Relaxed structures: La4AsTe3

Films of La4AsTe3 with (10-10) faces were cut to different thicknesses. Each has the bulk's composition, and bare surfaces. Indices refer to the conventional cell of the ordered crystal (R-3m). On the cubic axes of the simpler crystal in which As and Te aren't told apart, (10-10) is of the type {211}. The in-plane lattice was held at the bulk's, and all atoms relaxed.

The (10-10) surface of La4AsTe3 (R-3m), 3.8 Å film, relaxed in r2SCAN:
24
Lattice="4.5068 0 0 0 45.1183 0 0 0 15.5625" pbc="T T F"
Te 0 20.371 5.079
La 2.253 22.697 5.211
Te 2.253 25.833 5.727
La 2.253 19.368 7.116
La 2.253 9.654 7.182
Te 2.253 37.783 7.198
As 2.253 43.446 7.521
La 0 0.08 7.56
Te 2.253 2.472 7.571
La 2.253 32.016 7.633
La 0 24.634 7.723
Te 0 7.52 7.781
As 0 30.079 7.781
La 0 35.523 7.84
La 2.253 28.142 7.93
Te 2.253 12.567 7.991
La 0 14.96 8.002
As 2.253 16.712 8.041
La 2.253 5.385 8.381
Te 2.253 22.375 8.365
La 2.253 40.79 8.446
Te 2.253 34.325 9.836
La 2.253 37.461 10.351
Te 0 39.787 10.484

The (10-10) surface of La4AsTe3 (R-3m), 3.8 Å film, relaxed in PBEsol:
24
Lattice="4.4383 0 0 0 44.3881 0 0 0 15.5625" pbc="T T F"
Te 0 20.163 5.165
La 2.219 22.452 5.193
Te 2.219 25.545 5.575
La 2.219 19.231 7.206
Te 2.219 36.945 7.253
La 2.219 9.559 7.372
As 2.219 42.58 7.406
La 0 44.326 7.538
Te 2.219 2.295 7.613
La 0 24.455 7.603
La 2.219 31.516 7.672
Te 0 7.398 7.781
As 0 29.592 7.781
Te 2.219 12.501 7.95
La 2.219 27.668 7.891
La 0 14.858 8.024
La 0 34.729 7.96
La 2.219 5.237 8.191
As 2.219 16.604 8.156
Te 2.219 22.239 8.309
La 2.219 39.953 8.357
Te 2.219 33.639 9.987
La 2.219 36.732 10.37
Te 0 39.021 10.397

The (10-10) surface of La4AsTe3 (R-3m), 5.1 Å film, relaxed in r2SCAN:
32
Lattice="4.5068 0 0 0 45.1183 0 0 0 16.8437" pbc="T T F"
Te 0 19.188 6.379
Te 0 41.743 6.531
Te 0 8.144 6.686
La 2.253 21.42 6.947
As 0 30.605 6.922
Te 2.253 2.396 7.035
Te 2.253 24.769 6.992
La 2.253 44.163 6.95
La 2.253 32.592 7.128
Te 2.253 36.122 7.052
La 2.253 10.542 7.236
As 2.253 13.553 7.399
La 2.253 16.662 7.561
La 2.253 39.535 7.595
La 2.253 5.873 7.687
La 2.253 28.539 7.657
La 0 1.54 9.186
La 0 24.206 9.157
La 0 35.663 9.249
La 0 13.417 9.283
As 0 16.526 9.445
La 0 19.537 9.608
La 0 42.606 9.716
Te 0 27.683 9.808
Te 0 39.076 9.792
Te 0 5.31 9.851
La 0 8.659 9.897
La 0 31.034 9.894
As 2.253 44.592 9.921
Te 2.253 21.935 10.157
Te 2.253 33.454 10.313
Te 2.253 10.891 10.464

The (10-10) surface of La4AsTe3 (R-3m), 5.1 Å film, relaxed in PBEsol:
32
Lattice="4.4383 0 0 0 44.3881 0 0 0 16.8437" pbc="T T F"
Te 0 18.919 6.46
Te 0 41.091 6.593
Te 0 7.976 6.724
La 2.219 43.471 6.946
Te 2.219 2.365 7.022
La 2.219 21.168 6.969
Te 2.219 24.465 7.036
As 0 30.09 6.971
La 2.219 32.086 7.128
Te 2.219 35.525 7.064
La 2.219 10.35 7.218
As 2.219 13.332 7.408
La 2.219 5.704 7.644
La 2.219 16.415 7.557
La 2.219 38.868 7.584
La 2.219 28.004 7.661
La 0 1.588 9.183
La 0 23.888 9.199
La 0 13.177 9.286
La 0 35.112 9.26
As 0 16.26 9.436
La 0 19.242 9.626
La 0 41.894 9.716
Te 0 5.127 9.808
Te 0 27.227 9.822
Te 0 38.455 9.78
La 0 8.424 9.874
La 0 30.509 9.897
As 2.219 43.89 9.873
Te 2.219 21.616 10.12
Te 2.219 32.89 10.25
Te 2.219 10.673 10.384

The (10-10) surface of La4AsTe3 (R-3m), 6.4 Å film, relaxed in r2SCAN:
40
Lattice="4.5068 0 0 0 45.1183 0 0 0 18.1249" pbc="T T F"
La 2.253 28.296 4.285
Te 2.253 38.731 5.208
Te 2.253 34.312 5.36
La 0 36.614 5.676
As 0 29.276 5.768
Te 2.253 25.735 5.886
La 0 32.146 6.548
La 2.253 43.846 6.487
Te 2.253 3.953 7.075
Te 0 41.683 7.212
La 2.253 19.958 7.299
La 0 24.522 7.834
La 2.253 28.695 7.919
La 0 1.957 8.064
Te 0 17.917 8.318
La 2.253 39.51 8.326
As 2.253 31.723 8.443
La 2.253 34.612 8.663
Te 0 37.096 8.844
As 2.253 0 9.062
Te 2.253 22.559 9.062
Te 0 8.022 9.281
La 2.253 10.506 9.462
As 2.253 13.395 9.681
La 2.253 5.608 9.799
Te 0 27.201 9.807
La 0 43.162 10.061
La 2.253 16.423 10.206
La 0 20.596 10.291
La 2.253 25.16 10.826
Te 0 3.436 10.913
Te 2.253 41.165 11.05
La 2.253 1.272 11.638
La 0 12.972 11.577
Te 2.253 19.383 12.239
La 0 8.504 12.449
As 0 15.842 12.357
Te 2.253 10.806 12.765
Te 2.253 6.387 12.917
La 2.253 16.822 13.84

The (10-10) surface of La4AsTe3 (R-3m), 6.4 Å film, relaxed in PBEsol:
40
Lattice="4.4383 0 0 0 44.3881 0 0 0 18.1249" pbc="T T F"
La 2.219 27.905 4.313
Te 2.219 38.222 5.298
Te 2.219 33.828 5.456
La 0 36.114 5.739
As 0 28.823 5.819
Te 2.219 25.404 5.948
La 2.219 43.068 6.546
La 0 31.661 6.564
Te 2.219 3.866 7.031
La 2.219 19.604 7.348
Te 0 40.987 7.277
La 0 24.136 7.835
La 2.219 28.226 7.925
La 0 1.9 8.067
Te 0 17.621 8.354
La 2.219 38.9 8.409
As 2.219 31.255 8.453
La 2.219 34.106 8.69
Te 0 36.505 8.881
As 2.219 0 9.062
Te 2.219 22.194 9.062
Te 0 7.883 9.244
La 2.219 10.282 9.435
La 2.219 5.488 9.716
As 2.219 13.133 9.672
Te 0 26.767 9.771
La 0 42.488 10.058
La 2.219 16.162 10.2
La 0 20.252 10.29
Te 0 3.401 10.848
La 2.219 24.785 10.777
Te 2.219 40.522 11.094
La 2.219 1.32 11.579
La 0 12.727 11.561
Te 2.219 18.984 12.177
As 0 15.565 12.306
La 0 8.274 12.386
Te 2.219 10.56 12.669
Te 2.219 6.166 12.826
La 2.219 16.483 13.812
